Relaxed structures: PdAu6In2

Films of PdAu6In2 were cut with (001) or (100) faces. Each has the bulk's composition, and bare surfaces. Indices refer to the conventional cell of the ordered crystal (C2/m). The in-plane lattice was held at the bulk's, and all atoms relaxed.

The (001) surface of PdAu6In2 (C2/m), 8.0 Å film, relaxed in r2SCAN:
9
Lattice="5.2581 0.0036 0 -1.6472 3.8186 0 0 0 20.1236" pbc="T T F"
Au 4.033 1.74 6.835
Au 1.587 2.949 7.344
In 0.797 0.344 8.002
Au 3.045 1.314 9.489
Pd 0.623 2.533 10.062
Au 3.459 3.757 10.635
In 2.096 0.904 12.122
Au -0.341 2.117 12.78
Au 2.471 3.331 13.289

The (001) surface of PdAu6In2 (C2/m), 8.0 Å film, relaxed in PBEsol:
9
Lattice="5.2032 -0.0003 0 -1.6328 3.7852 0 0 0 20.1236" pbc="T T F"
Au 4.02 1.734 6.811
Au 1.581 2.927 7.385
In 0.762 0.329 8.074
Au 3.054 1.317 9.425
Pd 0.615 2.51 10.062
Au 3.379 3.702 10.698
In 2.101 0.906 12.05
Au -0.352 2.093 12.739
Au 2.413 3.285 13.313

The (100) surface of PdAu6In2 (C2/m), 8.9 Å film, relaxed in r2SCAN:
18
Lattice="8.6548 0 0 0 4.1587 0 0 0 20.4136" pbc="T T F"
In 3.17 0 6.517
Au 6.036 0 6.643
Au 0.375 0 6.654
Au 7.533 2.079 7.711
Au 4.614 2.079 7.851
Pd 1.764 2.079 7.96
In 0.517 0 9.478
Au 3.388 0 9.484
Au 6.283 0 9.583
Au 7.78 2.079 10.83
Au 2.02 2.079 10.93
In 4.891 2.079 10.936
Pd 3.645 0 12.454
Au 0.794 0 12.562
Au 6.53 0 12.703
Au 5.033 2.079 13.76
Au 8.027 2.079 13.77
In 2.238 2.079 13.896

The (100) surface of PdAu6In2 (C2/m), 8.9 Å film, relaxed in PBEsol:
18
Lattice="8.5927 0 0 0 4.1224 0 0 0 20.4136" pbc="T T F"
In 3.165 0 6.56
Au 0.361 0 6.678
Au 6.033 0 6.693
Au 7.506 2.061 7.824
Au 4.617 2.061 7.909
Pd 1.779 2.061 7.956
In 0.52 0 9.475
Au 3.358 0 9.495
Au 6.232 0 9.577
Au 7.73 2.061 10.836
Au 2.011 2.061 10.918
In 4.849 2.061 10.939
Au 0.753 0 12.504
Pd 3.591 0 12.458
Au 6.456 0 12.59
Au 5.008 2.061 13.736
Au 7.929 2.061 13.72
In 2.204 2.061 13.854
